Relaxed structures: Ta3NbMo2

One point defect at a time was put into Ta3NbMo2: Mo vacancy; Nb-on-Ta antisite (8-fold site); Nb-on-Ta antisite (14-fold site). The perfect cell has 24 atoms. Its lattice was held, and the atoms relaxed.

A neutral Mo vacancy in Ta3NbMo2 (P4/mmm), 24-atom cell, relaxed in r2SCAN:
{"group": "I4mm", "cell": {"a": 6.458, "c": 19.682}, "sites": [["Mo", "2a", 0, 0, 0.1677], ["Mo", "2a", 0, 0, 0.6674], ["Mo", "2a", 0, 0, 0.8329], ["Mo", "4b", 0, 0.5, 0.1686], ["Mo", "4b", 0, 0.5, 0.3322], ["Nb", "2a", 0, 0, 0.0006], ["Nb", "2a", 0, 0, 0.5011], ["Nb", "4b", 0, 0.5, 0.499], ["Ta", "8c", 0.2487, 0.2487, 0.2505], ["Ta", "8c", 0.2494, 0.2494, 0.9105], ["Ta", "8c", 0.2495, 0.2495, 0.5885]]}

A neutral Mo vacancy in Ta3NbMo2 (P4/mmm), 24-atom cell, relaxed in PBEsol:
{"group": "I4mm", "cell": {"a": 6.424, "c": 19.458}, "sites": [["Mo", "2a", 0, 0, 0.1676], ["Mo", "2a", 0, 0, 0.6676], ["Mo", "2a", 0, 0, 0.8328], ["Mo", "4b", 0, 0.5, 0.1684], ["Mo", "4b", 0, 0.5, 0.3323], ["Nb", "2a", 0, 0, 0.0005], ["Nb", "2a", 0, 0, 0.5007], ["Nb", "4b", 0, 0.5, 0.4991], ["Ta", "8c", 0.2486, 0.2486, 0.2507], ["Ta", "8c", 0.2495, 0.2495, 0.5878], ["Ta", "8c", 0.25, 0.25, 0.9112]]}

A neutral Nb-on-Ta antisite (8-fold site) in Ta3NbMo2 (P4/mmm), 24-atom cell, relaxed in r2SCAN:
{"group": "I4/mmm", "cell": {"a": 6.458, "c": 19.682}, "sites": [["Mo", "16m", 0.2499, 0.2499, 0.0826], ["Nb", "2a", 0, 0, 0], ["Nb", "8f", 0.25, 0.25, 0.25], ["Ta", "2b", 0, 0, 0.5], ["Ta", "4c", 0, 0.5, 0], ["Ta", "4e", 0, 0, 0.1623], ["Ta", "4e", 0, 0, 0.3385], ["Ta", "8g", 0, 0.5, 0.1615]]}

A neutral Nb-on-Ta antisite (8-fold site) in Ta3NbMo2 (P4/mmm), 24-atom cell, relaxed in PBEsol:
{"group": "I4/mmm", "cell": {"a": 6.424, "c": 19.458}, "sites": [["Mo", "16m", 0.2498, 0.2498, 0.0827], ["Nb", "2a", 0, 0, 0], ["Nb", "8f", 0.25, 0.25, 0.25], ["Ta", "2b", 0, 0, 0.5], ["Ta", "4c", 0, 0.5, 0], ["Ta", "4e", 0, 0, 0.1629], ["Ta", "4e", 0, 0, 0.3378], ["Ta", "8g", 0, 0.5, 0.1623]]}

A neutral Nb-on-Ta antisite (14-fold site) in Ta3NbMo2 (P4/mmm), 24-atom cell, relaxed in r2SCAN:
{"group": "I4mm", "cell": {"a": 6.458, "c": 19.682}, "sites": [["Mo", "8c", 0.2497, 0.2497, 0.0827], ["Mo", "8c", 0.2499, 0.2499, 0.9174], ["Nb", "2a", 0, 0, 0.1622], ["Nb", "8c", 0.2497, 0.2497, 0.2499], ["Ta", "2a", 0, 0, 0.3388], ["Ta", "2a", 0, 0, 0.5001], ["Ta", "2a", 0, 0, 0.6616], ["Ta", "2a", 0, 0, 0.8379], ["Ta", "2a", 0, 0, 0.9995], ["Ta", "4b", 0, 0.5, 0.0001], ["Ta", "4b", 0, 0.5, 0.1616], ["Ta", "4b", 0, 0.5, 0.3382]]}

A neutral Nb-on-Ta antisite (14-fold site) in Ta3NbMo2 (P4/mmm), 24-atom cell, relaxed in PBEsol:
{"group": "I4mm", "cell": {"a": 6.424, "c": 19.458}, "sites": [["Mo", "8c", 0.2497, 0.2497, 0.0828], ["Mo", "8c", 0.25, 0.25, 0.9173], ["Nb", "2a", 0, 0, 0.1629], ["Nb", "8c", 0.2496, 0.2496, 0.2499], ["Ta", "2a", 0, 0, 0.338], ["Ta", "2a", 0, 0, 0.5001], ["Ta", "2a", 0, 0, 0.6624], ["Ta", "2a", 0, 0, 0.8372], ["Ta", "2a", 0, 0, 0.9996], ["Ta", "4b", 0, 0.5, 0.0001], ["Ta", "4b", 0, 0.5, 0.1624], ["Ta", "4b", 0, 0.5, 0.3375]]}
